Relaxed structures: Ba2CaWO6

One point defect at a time was put into Ba2CaWO6: O vacancy (6-fold site); Ba vacancy. The perfect cell has 30 atoms. Its lattice was held, and the atoms relaxed.

A neutral Ba vacancy in Ba2CaWO6 (I4/m), 30-atom cell, spin-polarized, relaxed in r2SCAN (VASP):
{"group": "I-4", "cell": {"a": 5.937, "c": 25.392}, "sites": [["Ba", "2b", 0, 0, 0.5], ["Ba", "4e", 0, 0, 0.1661], ["Ba", "4e", 0, 0, 0.3342], ["Ca", "2c", 0, 0.5, 0.25], ["Ca", "4f", 0, 0.5, 0.583], ["O", "4f", 0, 0.5, 0.007], ["O", "4f", 0, 0.5, 0.1609], ["O", "4f", 0, 0.5, 0.6741], ["O", "8g", 0.2, 0.2469, 0.4154], ["O", "8g", 0.2056, 0.2473, 0.7494], ["O", "8g", 0.2079, 0.2621, 0.0947], ["W", "2d", 0, 0.5, 0.75], ["W", "4f", 0, 0.5, 0.0789]]}

A neutral Ba vacancy in Ba2CaWO6 (I4/m), 30-atom cell, spin-polarized, relaxed in PBEsol (VASP):
{"group": "I-4", "cell": {"a": 5.886, "c": 25.288}, "sites": [["Ba", "2d", 0, 0.5, 0.75], ["Ba", "4f", 0, 0.5, 0.085], ["Ba", "4f", 0, 0.5, 0.584], ["Ca", "2b", 0, 0, 0.5], ["Ca", "4e", 0, 0, 0.1685], ["O", "4e", 0, 0, 0.0763], ["O", "4e", 0, 0, 0.2582], ["O", "4e", 0, 0, 0.4114], ["O", "8g", 0.1916, 0.7344, 0.0002], ["O", "8g", 0.2015, 0.7435, 0.6643], ["O", "8g", 0.2119, 0.7575, 0.3418], ["W", "2a", 0, 0, 0], ["W", "4e", 0, 0, 0.331]]}
